Relaxed structures: Ta2WCN2

In Ta2WCN2, every W atom was replaced by Ti or Nb. Each began in the structure of Ta2WCN2, and the atoms and the lattice relaxed within its symmetry.

Ta2WCN2 (P-6m2), relaxed in WC (GPAW):
{"group": "P-6m2", "cell": {"a": 2.931, "c": 8.61}, "sites": [["C", "1e", "2/3", "1/3", 0], ["N", "2i", "2/3", "1/3", 0.3439], ["Ta", "2g", 0, 0, 0.1656], ["W", "1b", 0, 0, 0.5]]}

Ta2WCN2 (P-6m2), relaxed in PBE (CP2K):
{"group": "P-6m2", "cell": {"a": 2.944, "c": 8.648}, "sites": [["C", "1e", "2/3", "1/3", 0], ["N", "2i", "2/3", "1/3", 0.3442], ["Ta", "2g", 0, 0, 0.1651], ["W", "1b", 0, 0, 0.5]]}

Ta2TiCN2 (P-6m2), relaxed in PBEsol (our DFT code):
{"group": "P-6m2", "cell": {"a": 2.946, "c": 8.386}, "sites": [["C", "1e", "2/3", "1/3", 0], ["N", "2i", "2/3", "1/3", 0.3402], ["Ta", "2g", 0, 0, 0.1694], ["Ti", "1b", 0, 0, 0.5]]}

Ta2TiCN2 (P-6m2), relaxed in WC (GPAW):
{"group": "P-6m2", "cell": {"a": 2.953, "c": 8.403}, "sites": [["C", "1e", "2/3", "1/3", 0], ["N", "2i", "2/3", "1/3", 0.3402], ["Ta", "2g", 0, 0, 0.1694], ["Ti", "1b", 0, 0, 0.5]]}

Ta2TiCN2 (P-6m2), relaxed in r2SCAN (our DFT code):
{"group": "P-6m2", "cell": {"a": 2.964, "c": 8.418}, "sites": [["C", "1e", "2/3", "1/3", 0], ["N", "2i", "2/3", "1/3", 0.3407], ["Ta", "2g", 0, 0, 0.1689], ["Ti", "1b", 0, 0, 0.5]]}

Ta2NbCN2 (P-6m2), relaxed in WC (GPAW):
{"group": "P-6m2", "cell": {"a": 2.965, "c": 8.568}, "sites": [["C", "1e", "2/3", "1/3", 0], ["N", "2i", "2/3", "1/3", 0.3364], ["Nb", "1b", 0, 0, 0.5], ["Ta", "2g", 0, 0, 0.1654]]}

Ta2NbCN2 (P-6m2), relaxed in r2SCAN (our DFT code):
{"group": "P-6m2", "cell": {"a": 2.978, "c": 8.601}, "sites": [["C", "1e", "2/3", "1/3", 0], ["N", "2i", "2/3", "1/3", 0.3351], ["Nb", "1b", 0, 0, 0.5], ["Ta", "2g", 0, 0, 0.1647]]}

Ta2NbCN2 (P-6m2), relaxed in PBE (CP2K):
{"group": "P-6m2", "cell": {"a": 2.986, "c": 8.624}, "sites": [["C", "1e", "2/3", "1/3", 0], ["N", "2i", "2/3", "1/3", 0.3339], ["Nb", "1b", 0, 0, 0.5], ["Ta", "2g", 0, 0, 0.1646]]}
